Relaxed structures: C12H8N2O4

In C12H8N2O4, every O atom was replaced by S, Se or Te. Each began in the structure of C12H8N2O4, and the atoms and the lattice relaxed within its symmetry.

C12H8N2O4 (P-1), relaxed in r2SCAN+D3(BJ):
{"group": "P-1", "cell": {"a": 3.617, "b": 6.342, "c": 10.715, "alpha": 101.36, "beta": 96.73, "gamma": 90.12}, "sites": [["C", "2i", 0.0021, 0.5597, 0.6794], ["C", "2i", 0.0547, 0.4511, 0.5564], ["C", "2i", 0.1012, 0.4607, 0.7818], ["C", "2i", 0.2536, 0.2571, 0.7586], ["C", "2i", 0.3002, 0.1614, 0.6323], ["C", "2i", 0.3609, 0.1471, 0.8655], ["H", "2i", 0.0628, 0.5379, 0.8788], ["H", "2i", 0.1177, 0.2829, 0.308], ["H", "2i", 0.4028, 0.1019, 0.0877], ["H", "2i", 0.4206, 0.0037, 0.6109], ["N", "2i", 0.2035, 0.2553, 0.5336], ["O", "2i", 0.2901, 0.2206, 0.9755], ["O", "2i", 0.4648, 0.0335, 0.1655]]}

C12H8N2O4 (P-1), relaxed in r2SCAN+D3(BJ)-ATM:
{"group": "P-1", "cell": {"a": 3.632, "b": 6.325, "c": 10.728, "alpha": 100.09, "beta": 94.91, "gamma": 90.71}, "sites": [["C", "2i", 0.0022, 0.5588, 0.6784], ["C", "2i", 0.0538, 0.4508, 0.5562], ["C", "2i", 0.1001, 0.4593, 0.7807], ["C", "2i", 0.2501, 0.2558, 0.7582], ["C", "2i", 0.2958, 0.1608, 0.6328], ["C", "2i", 0.3568, 0.1457, 0.8652], ["H", "2i", 0.0626, 0.5361, 0.8771], ["H", "2i", 0.1156, 0.2839, 0.3095], ["H", "2i", 0.4055, 0.1019, 0.0873], ["H", "2i", 0.4144, 0.0033, 0.6118], ["N", "2i", 0.2003, 0.2552, 0.5342], ["O", "2i", 0.2865, 0.2188, 0.9748], ["O", "2i", 0.4697, 0.0342, 0.1654]]}

C12H8N2O4 (P-1), relaxed in HSE06+D3(BJ):
{"group": "P-1", "cell": {"a": 3.694, "b": 6.415, "c": 10.706, "alpha": 78.49, "beta": 82.55, "gamma": 88.46}, "sites": [["C", "2i", 0.0008, 0.4426, 0.679], ["C", "2i", 0.0546, 0.4507, 0.4437], ["C", "2i", 0.0995, 0.4586, 0.2187], ["C", "2i", 0.255, 0.2572, 0.2418], ["C", "2i", 0.3032, 0.1635, 0.3677], ["C", "2i", 0.3626, 0.147, 0.1347], ["H", "2i", 0.0592, 0.5347, 0.1218], ["H", "2i", 0.1231, 0.2865, 0.6914], ["H", "2i", 0.4036, 0.1013, 0.9114], ["H", "2i", 0.4253, 0.0069, 0.389], ["N", "2i", 0.2056, 0.2574, 0.466], ["O", "2i", 0.2929, 0.2198, 0.0255], ["O", "2i", 0.4647, 0.0324, 0.8345]]}

C12H8N2S4 (P-1), relaxed in r2SCAN+D3(BJ):
{"group": "P-1", "cell": {"a": 3.845, "b": 8.135, "c": 9.98, "alpha": 79.98, "beta": 81.17, "gamma": 80.63}, "sites": [["C", "2i", 0.0501, 0.5456, 0.55], ["C", "2i", 0.0694, 0.4702, 0.6861], ["C", "2i", 0.1591, 0.561, 0.7771], ["C", "2i", 0.2082, 0.7893, 0.5921], ["C", "2i", 0.2295, 0.7264, 0.7315], ["C", "2i", 0.3135, 0.8298, 0.826], ["H", "2i", 0.0132, 0.3423, 0.7175], ["H", "2i", 0.1753, 0.5058, 0.8831], ["H", "2i", 0.2584, 0.917, 0.5508], ["H", "2i", 0.4862, 0.9305, 0.1345], ["N", "2i", 0.1217, 0.7036, 0.5041], ["S", "2i", 0.2735, 0.7685, 0.9936], ["S", "2i", 0.4528, 0.0201, 0.7484]]}

C12H8N2S4 (P-1), relaxed in rVV10:
{"group": "P-1", "cell": {"a": 3.858, "b": 8.128, "c": 9.995, "alpha": 79.42, "beta": 81.06, "gamma": 80.45}, "sites": [["C", "2i", 0.0523, 0.5452, 0.5498], ["C", "2i", 0.077, 0.4679, 0.6865], ["C", "2i", 0.169, 0.5584, 0.7775], ["C", "2i", 0.2117, 0.7906, 0.5913], ["C", "2i", 0.236, 0.7259, 0.7315], ["C", "2i", 0.3186, 0.8296, 0.826], ["H", "2i", 0.0236, 0.3382, 0.7185], ["H", "2i", 0.1888, 0.501, 0.8839], ["H", "2i", 0.2603, 0.9199, 0.5494], ["H", "2i", 0.4789, 0.9285, 0.135], ["N", "2i", 0.1232, 0.7053, 0.503], ["S", "2i", 0.2715, 0.7677, 0.9953], ["S", "2i", 0.4627, 0.0215, 0.747]]}

C12H8N2S4 (P-1), relaxed in r2SCAN+D3(BJ)-ATM:
{"group": "P-1", "cell": {"a": 3.869, "b": 8.159, "c": 10.0, "alpha": 80.18, "beta": 81.3, "gamma": 80.74}, "sites": [["C", "2i", 0.0498, 0.5456, 0.55], ["C", "2i", 0.0685, 0.4709, 0.6858], ["C", "2i", 0.1578, 0.5616, 0.7767], ["C", "2i", 0.2076, 0.7885, 0.5925], ["C", "2i", 0.2285, 0.7262, 0.7314], ["C", "2i", 0.3132, 0.8294, 0.8259], ["H", "2i", 0.0121, 0.3435, 0.7169], ["H", "2i", 0.1736, 0.5069, 0.8824], ["H", "2i", 0.2579, 0.9157, 0.5514], ["H", "2i", 0.4871, 0.9316, 0.1344], ["N", "2i", 0.1213, 0.703, 0.5044], ["S", "2i", 0.2751, 0.7685, 0.993], ["S", "2i", 0.4515, 0.0191, 0.7487]]}

C12H8N2S4 (P-1), relaxed in HSE06+D3(BJ):
{"group": "P-1", "cell": {"a": 3.886, "b": 8.116, "c": 9.977, "alpha": 80.18, "beta": 81.29, "gamma": 80.87}, "sites": [["C", "2i", 0.0495, 0.5458, 0.5502], ["C", "2i", 0.0682, 0.4701, 0.6856], ["C", "2i", 0.1572, 0.5608, 0.7767], ["C", "2i", 0.2059, 0.789, 0.5932], ["C", "2i", 0.2273, 0.7259, 0.7317], ["C", "2i", 0.3139, 0.8288, 0.8264], ["H", "2i", 0.0126, 0.342, 0.7163], ["H", "2i", 0.1731, 0.5057, 0.8826], ["H", "2i", 0.2566, 0.9168, 0.5523], ["H", "2i", 0.4882, 0.9316, 0.1336], ["N", "2i", 0.1201, 0.7033, 0.5053], ["S", "2i", 0.282, 0.7661, 0.9927], ["S", "2i", 0.4487, 0.0195, 0.7497]]}

C12H8N2Se4 (P-1), relaxed in rVV10:
{"group": "P-1", "cell": {"a": 3.924, "b": 8.259, "c": 10.32, "alpha": 79.42, "beta": 83.26, "gamma": 77.74}, "sites": [["C", "2i", 0.0226, 0.4819, 0.6849], ["C", "2i", 0.044, 0.5458, 0.5487], ["C", "2i", 0.1049, 0.5724, 0.7736], ["C", "2i", 0.207, 0.7281, 0.7267], ["C", "2i", 0.223, 0.78, 0.5875], ["C", "2i", 0.2893, 0.8303, 0.8161], ["H", "2i", 0.0597, 0.6377, 0.2815], ["H", "2i", 0.089, 0.5242, 0.8793], ["H", "2i", 0.3023, 0.8989, 0.5438], ["H", "2i", 0.4819, 0.9242, 0.1373], ["N", "2i", 0.1469, 0.6941, 0.5012], ["Se", "2i", 0.2632, 0.766, 0.9954], ["Se", "2i", 0.4203, 0.0378, 0.7354]]}

C12H8N2Se4 (P-1), relaxed in r2SCAN+D3(BJ)-ATM:
{"group": "P-1", "cell": {"a": 3.952, "b": 8.295, "c": 10.301, "alpha": 80.26, "beta": 83.27, "gamma": 78.39}, "sites": [["C", "2i", 0.026, 0.4818, 0.6838], ["C", "2i", 0.0445, 0.5454, 0.549], ["C", "2i", 0.1083, 0.5718, 0.7726], ["C", "2i", 0.2085, 0.7258, 0.727], ["C", "2i", 0.2215, 0.7773, 0.5892], ["C", "2i", 0.2922, 0.8272, 0.8171], ["H", "2i", 0.0542, 0.6368, 0.2841], ["H", "2i", 0.0942, 0.5249, 0.8774], ["H", "2i", 0.2984, 0.895, 0.5467], ["H", "2i", 0.487, 0.9294, 0.1359], ["N", "2i", 0.144, 0.6921, 0.5031], ["Se", "2i", 0.2681, 0.7649, 0.9934], ["Se", "2i", 0.4229, 0.0301, 0.7384]]}

C12H8N2Se4 (P-1), relaxed in HSE06+D3(BJ):
{"group": "P-1", "cell": {"a": 3.92, "b": 8.244, "c": 10.265, "alpha": 80.19, "beta": 82.74, "gamma": 78.62}, "sites": [["C", "2i", 0.0278, 0.4805, 0.6837], ["C", "2i", 0.0437, 0.5459, 0.5491], ["C", "2i", 0.1093, 0.5709, 0.7726], ["C", "2i", 0.2059, 0.7266, 0.727], ["C", "2i", 0.2157, 0.7798, 0.5894], ["C", "2i", 0.2902, 0.8284, 0.8173], ["H", "2i", 0.0485, 0.6399, 0.2845], ["H", "2i", 0.0982, 0.5227, 0.8776], ["H", "2i", 0.289, 0.8993, 0.5471], ["H", "2i", 0.4856, 0.9287, 0.1357], ["N", "2i", 0.1389, 0.6942, 0.5035], ["Se", "2i", 0.2666, 0.7648, 0.9932], ["Se", "2i", 0.4223, 0.0318, 0.7387]]}

C12H8N2Te4 (P-1), relaxed in rVV10:
{"group": "P-1", "cell": {"a": 3.56, "b": 9.036, "c": 10.904, "alpha": 80.38, "beta": 82.58, "gamma": 85.22}, "sites": [["C", "2i", 0.0497, 0.5427, 0.5454], ["C", "2i", 0.0718, 0.4787, 0.6726], ["C", "2i", 0.1664, 0.5641, 0.7559], ["C", "2i", 0.2073, 0.7714, 0.5856], ["C", "2i", 0.236, 0.7193, 0.7159], ["C", "2i", 0.3259, 0.8162, 0.7968], ["H", "2i", 0.0142, 0.3607, 0.7022], ["H", "2i", 0.1847, 0.5148, 0.8536], ["H", "2i", 0.2616, 0.8887, 0.5467], ["H", "2i", 0.4931, 0.0873, 0.8643], ["N", "2i", 0.1201, 0.6905, 0.5045], ["Te", "2i", 0.3147, 0.7487, 0.9903], ["Te", "2i", 0.4168, 0.0427, 0.7213]]}

C12H8N2Te4 (P-1), relaxed in r2SCAN+D3(BJ)-ATM:
{"group": "P-1", "cell": {"a": 3.522, "b": 9.157, "c": 10.762, "alpha": 80.81, "beta": 83.66, "gamma": 84.84}, "sites": [["C", "2i", 0.0472, 0.5432, 0.5457], ["C", "2i", 0.0662, 0.483, 0.6741], ["C", "2i", 0.1571, 0.5689, 0.758], ["C", "2i", 0.1987, 0.7685, 0.5852], ["C", "2i", 0.2261, 0.7201, 0.7167], ["C", "2i", 0.3151, 0.8171, 0.798], ["H", "2i", 0.008, 0.3681, 0.7043], ["H", "2i", 0.1732, 0.5228, 0.8566], ["H", "2i", 0.2514, 0.8829, 0.5456], ["H", "2i", 0.4801, 0.0832, 0.8635], ["N", "2i", 0.1153, 0.6872, 0.504], ["Te", "2i", 0.3151, 0.7543, 0.9907], ["Te", "2i", 0.3916, 0.0372, 0.7224]]}

C12H8N2Te4 (P-1), relaxed in HSE06+D3(BJ):
{"group": "P-1", "cell": {"a": 3.453, "b": 9.03, "c": 10.677, "alpha": 80.2, "beta": 83.18, "gamma": 84.51}, "sites": [["C", "2i", 0.0471, 0.5432, 0.5458], ["C", "2i", 0.067, 0.4808, 0.6751], ["C", "2i", 0.158, 0.5667, 0.7593], ["C", "2i", 0.1964, 0.7709, 0.5851], ["C", "2i", 0.2252, 0.7203, 0.7173], ["C", "2i", 0.3146, 0.8176, 0.7986], ["H", "2i", 0.0093, 0.3639, 0.7057], ["H", "2i", 0.1746, 0.5191, 0.8588], ["H", "2i", 0.2484, 0.8873, 0.545], ["H", "2i", 0.4707, 0.0855, 0.8645], ["N", "2i", 0.1129, 0.6894, 0.5039], ["Te", "2i", 0.3114, 0.753, 0.9922], ["Te", "2i", 0.3873, 0.04, 0.7227]]}
